Relaxed structures: BaZrO3

The amount of Cl in BaZrO3 was varied, by putting it in place of one O atom (site 1 of 2) in cells of 20 and 10 atoms. In each cell the atoms and the lattice relaxed.

Cl substituting for O (site 1 of 2) in BaZrO3 (I4/mcm), 8.33% Cl, relaxed in PBE (VASP):
{"group": "P422", "cell": {"a": 5.993, "c": 8.94}, "sites": [["Ba", "2e", 0, 0.5, 0], ["Ba", "2f", 0, 0.5, 0.5], ["Cl", "1b", 0, 0, 0.5], ["O", "1a", 0, 0, 0], ["O", "1c", 0.5, 0.5, 0], ["O", "1d", 0.5, 0.5, 0.5], ["O", "8p", 0.2422, 0.2555, 0.7558], ["Zr", "2g", 0, 0, 0.2232], ["Zr", "2h", 0.5, 0.5, 0.2472]]}

Cl substituting for O (site 1 of 2) in BaZrO3 (I4/mcm), 16.7% Cl, relaxed in PBE (VASP):
10
Lattice="-5.9966 0.0009 -0.0004 -0.0009 6.0247 0.0001 -2.9982 -3.012 -4.6466" pbc="T T T"
O -7.511 1.546 -4.407
O -4.529 1.545 -4.403
Zr -3.022 3.071 -4.389
Cl -6.024 -0.337 -2.314
Ba -3.025 0.116 -2.315
Ba -6.021 2.745 -2.314
O -3.02 3.285 -2.314
O -4.529 1.545 -0.225
O -1.514 1.545 -0.221
Zr -3.022 3.071 -0.239
